Tetragonal Ca2ZrTaO6 from first principles

This crystal was built from Ba2ZrTaO6 (P4/mmm; itself made from BaTaO3 by substitution) by replacing Ba by Ca.

Method
The geometry is from r2SCAN (VASP, 520 eV cutoff) under symmetry constraints. Values from the machine-learned potential SevenNet-0 follow a separate relaxation.

Computing times, on virtual CPUs of a shared Intel Xeon server
Method | k-points | One run
r2SCAN (VASP) | 8×8×4 | 3.2 min on 2 CPUs
r2SCAN+rVV10 (VASP) | 8×8×4 | 5.1 min on 2 CPUs
SevenNet-0 | n/a | under 1 s on 1 CPU
One run is the wall time to compute the 10-atom cell from scratch, at fixed geometry with those k-points, plus any analysis of its bands, orbitals and charges, which differs between methods.

A machine-learned potential finds that this structure, once disturbed, distorts and gains at least 124 meV per atom. The density of states is a broadened average over interpolated bands, and can be 20% or more from the value at the Fermi level itself.

Properties
Formation energy (eV/atom): r2SCAN gives −3.232, SevenNet-0 gives −2.930
Volume per atom (Å³): r2SCAN gives 13.34, SevenNet-0 gives 13.77
Density of states at E_F (states/eV per atom): r2SCAN gives 0.19
Highest phonon at Γ (cm⁻¹): SevenNet-0 gives 688

It has no band gap in r2SCAN.

Stability
At 0 K, local-orbital PBEsol in the program SIESTA finds it unstable, with imaginary vibration at the zone centre (down to 142i cm⁻¹).

Structure
The crystal is tetragonal (P4/mmm). Its primitive cell in extended XYZ format, in Å:
10
Lattice="4.0517 0 0 0 4.0517 0 0 0 8.1274" pbc="T T T"
O 2.026 2.026 6.143
O 0 2.026 0
O 2.026 0 0
O 2.026 2.026 1.985
O 0 2.026 4.064
O 2.026 0 4.064
Zr 2.026 2.026 4.064
Ca 0 0 6.075
Ca 0 0 2.053
Ta 2.026 2.026 0